Crystal record: Co3Cu2Ge (Cmmm)

This crystal was modelled from Ni3Cu2Ge (Cmmm) by replacing Ni by Co.

Method
We optimised the atoms and lattice with plane-wave PBEsol in our DFT code, keeping the symmetry. We then ran LDA (VASP) on the result. For comparison we relaxed it with the machine-learned potential MACE-MPA-0.

Computing times, on virtual CPUs of a shared Intel Xeon server
Method | k-points | One run
PBEsol (our DFT code) | 11×11×11 | 1.8 min on 2 CPUs
LDA (VASP) | 11×11×11 | not given
MACE-MPA-0 | n/a | under 1 s on 1 CPU
One run is the wall time to compute the 6-atom cell from scratch, at fixed geometry with those k-points, plus any analysis of its bands, orbitals and charges, which differs between methods.

The density of states is a broadened average over interpolated bands, and can be 20% or more from the value at the Fermi level itself. Bulk Co3Cu2Ge was computed with parallel spins. At its relaxed geometry under PBEsol, the lower of two antiparallel starts ends about 20 meV per magnetic atom higher, and no other order was tried.

Structure
data_Co3Cu2Ge
_symmetry_space_group_name_H-M 'Cmmm'
_symmetry_Int_Tables_number 65
_cell_length_a 3.634
_cell_length_b 10.712
_cell_length_c 3.411
_cell_angle_alpha 90
_cell_angle_beta 90
_cell_angle_gamma 90
loop_
_atom_site_label
_atom_site_fract_x
_atom_site_fract_y
_atom_site_fract_z
Co1 0 0 0
Co2 0 0.3349 0
Cu1 0 0.1702 0.5
Ge1 0 0.5 0.5

Properties
Formation energy (eV/atom): PBEsol gives 0.048, MACE-MPA-0 gives 0.052
Spin moment per atom (μB): PBEsol gives 0.51, LDA gives 0.43
Volume per atom (Å³): PBEsol gives 11.07, MACE-MPA-0 gives 11.58
Bulk modulus (GPa): PBEsol gives 197, MACE-MPA-0 gives 175
Density of states at E_F (states/eV per atom): PBEsol gives 1.14, LDA gives 1.29
Shear modulus (GPa): PBEsol gives 71, MACE-MPA-0 gives 70

It has no band gap in PBEsol, and the states at the Fermi level are mainly Co d. r2SCAN in our DFT code has no result, as it relaxes the crystal to another structure.

Stability
At 0 K, PBEsol finds no imaginary vibration at the zone centre. In PBEsol it is unstable against its elements.